Relaxed structures: CaAgSeI

In CaAgSeI, every I atom was replaced by Cl or Br. Each began in the structure of CaAgSeI, and the atoms and the lattice relaxed within its symmetry.

CaAgSeI (R-3m), relaxed in LDA (Quantum ESPRESSO):
{"group": "R-3m", "cell": {"a": 4.261, "c": 41.084}, "sites": [["Ag", "6c", 0, 0, 0.1864], ["Ca", "6c", 0, 0, 0.4175], ["I", "6c", 0, 0, 0.2931], ["Se", "6c", 0, 0, 0.1214]]}

CaAgSeI (R-3m), relaxed in r2SCAN+rVV10 (our DFT code):
{"group": "R-3m", "cell": {"a": 4.351, "c": 42.374}, "sites": [["Ag", "6c", 0, 0, 0.1855], ["Ca", "6c", 0, 0, 0.4175], ["I", "6c", 0, 0, 0.2924], ["Se", "6c", 0, 0, 0.1212]]}

CaAgSeCl (R-3m), relaxed in r2SCAN+rVV10 (our DFT code):
{"group": "R-3m", "cell": {"a": 4.265, "c": 36.894}, "sites": [["Ag", "6c", 0, 0, 0.1879], ["Ca", "6c", 0, 0, 0.4026], ["Cl", "6c", 0, 0, 0.2984], ["Se", "6c", 0, 0, 0.1134]]}

CaAgSeCl (R-3m), relaxed in LDA (CP2K):
{"group": "R-3m", "cell": {"a": 4.243, "c": 34.845}, "sites": [["Ag", "6c", 0, 0, 0.1894], ["Ca", "6c", 0, 0, 0.4], ["Cl", "6c", 0, 0, 0.3014], ["Se", "6c", 0, 0, 0.1122]]}

CaAgSeBr (R-3m), relaxed in rVV10 (our DFT code):
{"group": "R-3m", "cell": {"a": 4.347, "c": 39.684}, "sites": [["Ag", "6c", 0, 0, 0.1869], ["Br", "6c", 0, 0, 0.2962], ["Ca", "6c", 0, 0, 0.4088], ["Se", "6c", 0, 0, 0.116]]}

CaAgSeBr (R-3m), relaxed in r2SCAN+D3(BJ) (our DFT code):
{"group": "R-3m", "cell": {"a": 4.282, "c": 39.702}, "sites": [["Ag", "6c", 0, 0, 0.1865], ["Br", "6c", 0, 0, 0.2946], ["Ca", "6c", 0, 0, 0.4103], ["Se", "6c", 0, 0, 0.1174]]}

CaAgSeBr (R-3m), relaxed in LDA (Quantum ESPRESSO):
{"group": "R-3m", "cell": {"a": 4.208, "c": 38.424}, "sites": [["Ag", "6c", 0, 0, 0.1874], ["Br", "6c", 0, 0, 0.2955], ["Ca", "6c", 0, 0, 0.4101], ["Se", "6c", 0, 0, 0.1176]]}

CaAgSeBr (R-3m), relaxed in r2SCAN+rVV10 (our DFT code):
{"group": "R-3m", "cell": {"a": 4.286, "c": 39.707}, "sites": [["Ag", "6c", 0, 0, 0.1865], ["Br", "6c", 0, 0, 0.2947], ["Ca", "6c", 0, 0, 0.4102], ["Se", "6c", 0, 0, 0.1174]]}

CaAgSeBr (R-3m), held on the lattice of CaAgSeI, relaxed in HSE06+D3 (VASP):
{"group": "R-3m", "cell": {"a": 4.374, "c": 42.866}, "sites": [["Ag", "6c", 0, 0, 0.1857], ["Br", "6c", 0, 0, 0.2842], ["Ca", "6c", 0, 0, 0.4175], ["Se", "6c", 0, 0, 0.1218]]}

CaAgSeBr (R-3m), held on the lattice of CaAgSeI, relaxed in rVV10 (our DFT code):
{"group": "R-3m", "cell": {"a": 4.41, "c": 42.381}, "sites": [["Ag", "6c", 0, 0, 0.1856], ["Br", "6c", 0, 0, 0.288], ["Ca", "6c", 0, 0, 0.4145], ["Se", "6c", 0, 0, 0.1193]]}

CaAgSeBr (R-3m), held on the lattice of CaAgSeI, relaxed in r2SCAN+D3(BJ) (our DFT code):
{"group": "R-3m", "cell": {"a": 4.349, "c": 42.407}, "sites": [["Ag", "6c", 0, 0, 0.1854], ["Br", "6c", 0, 0, 0.286], ["Ca", "6c", 0, 0, 0.4163], ["Se", "6c", 0, 0, 0.1208]]}

CaAgSeBr (R-3m), held on the lattice of CaAgSeI, relaxed in r2SCAN+rVV10 (our DFT code):
{"group": "R-3m", "cell": {"a": 4.351, "c": 42.38}, "sites": [["Ag", "6c", 0, 0, 0.1853], ["Br", "6c", 0, 0, 0.2861], ["Ca", "6c", 0, 0, 0.4162], ["Se", "6c", 0, 0, 0.1208]]}

CaAgSeBr (R-3m), held on the lattice of CaAgSeI, relaxed in LDA (CP2K):
{"group": "R-3m", "cell": {"a": 4.282, "c": 41.362}, "sites": [["Ag", "6c", 0, 0, 0.186], ["Br", "6c", 0, 0, 0.2868], ["Ca", "6c", 0, 0, 0.4161], ["Se", "6c", 0, 0, 0.1209]]}
